Relaxed structures: Sn2CuO3

In Sn2CuO3, every Cu atom was replaced by Mg or Cd. Each began in the structure of Sn2CuO3, and the atoms and the lattice relaxed within its symmetry.

Sn2CuO3 (Cmm2), relaxed in PBE+D3(BJ) (GPAW):
{"group": "Cmm2", "cell": {"a": 5.421, "b": 16.258, "c": 4.502}, "sites": [["Cu", "4e", 0, 0.1675, 0.112], ["O", "4c", 0.25, 0.25, 0.0302], ["O", "8f", 0.2481, 0.4177, 0.0285], ["Sn", "2a", 0, 0, 0.7765], ["Sn", "2b", 0, 0.5, 0.2821], ["Sn", "4e", 0, 0.3352, 0.7715]]}

Sn2MgO3 (Cmm2), unstable to distortion according to a learned potential, relaxed in PBE+D3(BJ) (GPAW) (doubtful):
{"group": "Cmm2", "cell": {"a": 5.419, "b": 16.255, "c": 4.657}, "sites": [["Mg", "4e", 0, 0.1681, 0.1401], ["O", "4c", 0.25, 0.25, 0.0136], ["O", "8f", 0.2494, 0.417, 0.0208], ["Sn", "2a", 0, 0, 0.7807], ["Sn", "2b", 0, 0.5, 0.2685], ["Sn", "4e", 0, 0.3348, 0.7802]]}

Sn2CdO3 (Cmm2), unstable to distortion according to a learned potential, relaxed in PBE+D3(BJ) (GPAW) (doubtful):
{"group": "Cmm2", "cell": {"a": 5.436, "b": 16.331, "c": 4.549}, "sites": [["Cd", "4e", 0, 0.1649, 0.2443], ["O", "4c", 0.25, 0.25, 0.9975], ["O", "8f", 0.2432, 0.4192, 0.9937], ["Sn", "2a", 0, 0, 0.7588], ["Sn", "2b", 0, 0.5, 0.247], ["Sn", "4e", 0, 0.3315, 0.7679]]}

Sn2CdO3 (Cmm2), held on the lattice of Sn2CuO3, relaxed in PBE+D3(BJ) (GPAW):
{"group": "Cmm2", "cell": {"a": 5.421, "b": 16.258, "c": 4.502}, "sites": [["Cd", "4e", 0, 0.165, 0.2495], ["O", "4c", 0.25, 0.25, 0.9968], ["O", "8f", 0.2434, 0.4191, 0.9932], ["Sn", "2a", 0, 0, 0.756], ["Sn", "2b", 0, 0.5, 0.2487], ["Sn", "4e", 0, 0.3314, 0.7649]]}
